Crystal record: Ru16SiGe (C2/m)

This crystal was modelled from Fe8Ge (I4/mmm) by replacing Fe by Ru, then replacing 50% of the Ge by Si in an ordered pattern.

Structure relaxed by r2SCAN in the program VASP. Relaxed separately: the machine-learned potential MACE-MPA-0.

Computing times, on virtual CPUs of a shared Intel Xeon server
Method | k-points | One run
r2SCAN (VASP) | 6×6×5 | not given
r2SCAN (GPAW) | 6×6×5 | 22 min on 8 CPUs
MACE-MPA-0 | n/a | under 1 s on 1 CPU
One run is the wall time to compute the 18-atom cell from scratch, at fixed geometry with those k-points, plus any analysis of its bands, orbitals and charges, which differs between methods.

The density of states is a broadened average over interpolated bands, and can be 20% or more from the value at the Fermi level itself. The k-mesh alone can make changes of about 3% in the density of states, so its trend here is hardly resolved.

Formation energy (eV/atom): r2SCAN gives 0.040, MACE-MPA-0 gives 0.038
Volume per atom (Å³): r2SCAN gives 13.64, MACE-MPA-0 gives 13.97
Bulk modulus (GPa): MACE-MPA-0 gives 260
Density of states within 0.4 eV of E_F (states/eV per atom): r2SCAN gives 0.90

It has no band gap in r2SCAN, and the states at the Fermi level are mainly Ru d.

At 0 K, MACE-MPA-0 finds no imaginary vibration in a supercell of 72 atoms. In r2SCAN it is unstable against its elements.

The crystal is monoclinic (C2/m). Its primitive cell in POSCAR format:
Ru16SiGe
1.0
4.0233 4.0241 -1.8956
-4.0233 4.0241 1.8956
0.0007 0 7.584
Ru Si Ge
16 1 1
Direct
0.6575 0.9997 0.162
0.6553 0.0001 0.6661
0.3447 0.9999 0.3339
0.3425 0.0003 0.838
0.0001 0.6553 0.3339
0.9997 0.6575 0.838
0.0003 0.3425 0.162
0.9999 0.3447 0.6661
0.3377 0.6623 0.1691
0.3406 0.6594 0.6703
0.6594 0.3406 0.3297
0.6623 0.3377 0.8309
0.3381 0.3381 0
0.3403 0.3403 0.5
0.6619 0.6619 0
0.6597 0.6597 0.5
0 0 0
0 0 0.5